Tetragonal Zr4Ta4Ag3Au from first principles

This crystal was derived from ZrTaAg (P4/nmm) by replacing 25% of the Ag by Au in an ordered pattern.

How was it computed?
We optimised the atoms and lattice with plane-wave r2SCAN, keeping the symmetry. For comparison we relaxed it with the hybrid HSE06 and PBEsol.

Computing times, on virtual CPUs of a shared AMD EPYC server
Method | k-points | One run
r2SCAN | 7×7×7 | 2.3 min on 1 CPU
PBEsol | 7×7×7 | 97 s on 1 CPU
HSE06 | 7×7×7 | 64 s on 16 CPUs
One run is the wall time to compute the 12-atom cell from scratch, at fixed geometry with those k-points, plus any analysis of its bands, orbitals and charges, which differs between methods.

HSE06 tends to make a metal's bands too wide and its moments too large, so a GGA is often nearer to measurement. The density of states is a broadened average over interpolated bands, and can be 20% or more from the value at the Fermi level itself.

What does the calculation predict?
Formation energy (eV/atom): r2SCAN gives −0.128, HSE06 gives −0.120, PBEsol gives −0.146
Volume per atom (Å³): r2SCAN gives 19.17, HSE06 gives 19.22, PBEsol gives 18.63
Bulk modulus (GPa): PBEsol gives 150
Density of states within 0.4 eV of E_F (states/eV per atom): r2SCAN gives 0.81, HSE06 gives 0.69, PBEsol gives 0.83
Shear modulus (GPa): PBEsol gives 56
Debye temperature from elasticity (K): PBEsol gives 272

It has no band gap in r2SCAN, and the states at the Fermi level are mainly Zr d and Ta d. It has none in HSE06 either.

What is known of its stability?
At 0 K, r2SCAN finds no imaginary vibration at the zone centre. Its r2SCAN energy of mixing from ZrTaAg and ZrTaAu in the P4/nmm structure is −4 meV/atom.

Where are the atoms?
Tetragonal, I4mm (No. 107), with a = 4.858 Å, c = 19.494 Å
Zr 2a (0, 0, 0.8743), 2a (0, 0, 0.3714), 4b (0, 1/2, 0.1282)
Au 2a (0, 0, 0.2083)
Ag 2a (0, 0, 0.7128), 4b (0, 1/2, 0.2884)
Ta 2a (0, 0, 0.0373), 2a (0, 0, 0.5383), 4b (0, 1/2, 0.4622)